Crystal record: ScLuAl2O6 (P-3m1)

ScLuAl2O6 was built from YLuAl2O6 (P-3m1; itself made from YAlO3 by substitution) by replacing Y by Sc.

How was it computed?
Structure relaxed by PBE in the program Quantum ESPRESSO. Also run on that structure: the hybrid HSE03 (VASP). Relaxed separately: the machine-learned potential MACE-MPA-0 and r2SCAN (VASP).

Computing times, on virtual CPUs of a shared server
Method | k-points | One run
PBE (Quantum ESPRESSO) | 9×9×2 | 4 min on 2 CPUs
r2SCAN (VASP) | 9×9×2 | not given
HSE03 (VASP) | 5×5×1 | not given
MACE-MPA-0 | n/a | under 1 s on 1 CPU
One run is the wall time to compute the 10-atom cell from scratch, at fixed geometry with those k-points, plus any analysis of its bands, orbitals and charges, which differs between methods.

A machine-learned potential finds that this structure, once disturbed, distorts and gains at least 9 meV per atom. The HSE03 k-mesh misses a band edge, which was reached by a step of 0.17 eV along the PBE bands. PBE (Quantum ESPRESSO): With a pseudopotential that has Lu's f shell in the core, Lu's bonds to O and F come out up to 2% shorter than in all-electron runs with the same functional, and volumes up to 6% smaller. r2SCAN (VASP): With the Lu_3 pseudopotential, Lu's bonds to O and F come out up to about 1% shorter than in all-electron runs with the same functional, and volumes up to 4% smaller.

Where are the atoms?
Trigonal, P-3m1 (No. 164), with a = 3.304 Å, c = 11.557 Å
O 2d (1/3, 2/3, 0.0923), 2d (1/3, 2/3, 0.4145), 2c (0, 0, 0.2534)
Al 2d (1/3, 2/3, 0.2535)
Sc 1b (0, 0, 1/2)
Lu 1a (0, 0, 0)

Lu has 6 O at 2.19 Å; Sc has 6 O at 2.15 Å; Al has 5 O at 1.86 to 1.91 Å.

What does the calculation predict?
Property | PBE | HSE03 | MACE-MPA-0 | r2SCAN
Band gap (eV) | 4.01 | 5.40 | n/a | 4.74
Formation energy (eV/atom) | −3.274 | n/a | −3.444 | −3.643
Volume per atom (Å³) | 10.92 | n/a | 10.97 | 10.74
Bulk modulus (GPa) | n/a | n/a | 183 | n/a
Harmonic-mean electron mass (m_e) | 0.418 | n/a | n/a | 2.215
Harmonic-mean hole mass (m_e) | 1.13 | n/a | n/a | 1.11

In PBE the gap is indirect.

What is known of its stability?
At 0 K, MACE-MPA-0 finds it unstable, with imaginary vibration in a supercell of 40 atoms (down to 88i cm⁻¹).